Computed properties of Rb2AgRhH6 (P-3m1)

The starting structure is a calculated one, made by putting other elements into a structure from the Materials Project or the Crystallography Open Database and relaxing it with the learned potential PET-OMat.

How was it computed?
Structure relaxed by r2SCAN in our DFT code. Also run on that structure: the hybrid HSE06 (VASP). Relaxed separately: PBEsol (our DFT code).

Computing times, on virtual CPUs of a shared AMD EPYC server
Method | k-points | One run
r2SCAN (our DFT code) | 5×5×5 | 20 s on 1 CPU
PBEsol (our DFT code) | 5×5×5 | 13 s on 1 CPU
r2SCAN+D3(BJ)-ATM (our DFT code) | 5×5×5 | 12 s on 1 CPU
mBEEF (VASP) | 5×5×5 | not given
HSE06 (VASP) | 3×3×3 | not given
HSE12s (VASP) | 3×3×3 | not given
PBEsol+DMFT (w2dynamics) | 6×6×6 | not given
One run is the wall time to compute the 10-atom cell from scratch, at fixed geometry with those k-points, plus any analysis of its bands, orbitals and charges, which differs between methods. DMFT's k-points and times are for primitive cells, which can have fewer atoms, and one run covers its bands and all the iterations of its loop.

What does the calculation predict?
Property | r2SCAN | HSE06 | PBEsol
Band gap (eV) | 2.66 | 3.39 | 2.19
Formation energy (eV/atom) | −0.297 | n/a | −0.277
Volume per atom (Å³) | 16.36 | n/a | 16.00
Bulk modulus (GPa) | n/a | n/a | 22
Harmonic-mean electron mass (m_e) | 0.759 | n/a | 0.737
Harmonic-mean hole mass (m_e) | 1.42 | n/a | 1.27

In r2SCAN the gap is direct; the valence edge is mainly H s and Ag d. Local-orbital optB88-vdW in the program CP2K disagrees on the harmonic-mean hole mass, giving 2.06 m_e. Dynamical mean-field theory (PBEsol+DMFT in w2dynamics; U = 4.5 eV and J = 0.67 eV on Rh d) describes the paramagnet at 600 K. Such results depend on U and J, and a gap is typically 0.6 eV off. The paramagnet is an insulator, whose states are 5% Rh d just below the gap and 20% just above. It has a gap of about 2.2 eV and no large unscreened d moment.

What is known of its stability?
At 0 K, r2SCAN finds a vibration that is very soft or unstable.

Where are the atoms?
The crystal is trigonal (P-3m1). Its primitive cell in extended XYZ format, in Å:
10
Lattice="2.9839 -5.1683 0 2.9839 5.1683 0 0 0 5.3052" pbc="T T T"
H 2.984 3.793 4.353
H 2.984 -3.793 0.953
H 1.191 0.688 4.353
H 4.777 -0.688 0.953
H 4.777 0.688 4.353
H 1.191 -0.688 0.953
Rb 2.984 1.723 1.239
Rb 2.984 -1.723 4.066
Rh 0 0 0
Ag 0 0 2.653